Relaxed structures: PbSe

In PbSe, every Pb atom was replaced by Cd, Sn or Hg. Each began in the structure of PbSe, and the atoms and the lattice relaxed within its symmetry.

CdSe (Cmcm), unstable to distortion according to a learned potential, relaxed in rev-vdW-DF2 (VASP):
{"group": "Cmcm", "cell": {"a": 3.915, "b": 12.92, "c": 3.965}, "sites": [["Cd", "4c", 0, 0.1599, 0.75], ["Se", "4c", 0, 0.3738, 0.75]]}

CdSe (Cmcm), unstable to distortion according to a learned potential, relaxed in LDA (CP2K):
{"group": "Cmcm", "cell": {"a": 3.847, "b": 12.702, "c": 3.886}, "sites": [["Cd", "4c", 0, 0.1601, 0.75], ["Se", "4c", 0, 0.3742, 0.75]]}

HgSe (Cmcm), unstable to distortion according to a learned potential, relaxed in rev-vdW-DF2 (VASP):
{"group": "Cmcm", "cell": {"a": 3.935, "b": 12.828, "c": 3.982}, "sites": [["Hg", "4c", 0, 0.1505, 0.75], ["Se", "4c", 0, 0.377, 0.75]]}

HgSe (Cmcm), unstable to distortion according to a learned potential, relaxed in LDA (CP2K):
{"group": "Cmcm", "cell": {"a": 3.856, "b": 12.555, "c": 3.888}, "sites": [["Hg", "4c", 0, 0.1496, 0.75], ["Se", "4c", 0, 0.3756, 0.75]]}

SnSe (Cmcm), held on the lattice of PbSe, relaxed in LDA (CP2K):
{"group": "Cmcm", "cell": {"a": 4.202, "b": 11.676, "c": 4.33}, "sites": [["Se", "4c", 0, 0.3593, 0.75], ["Sn", "4c", 0, 0.1292, 0.75]]}
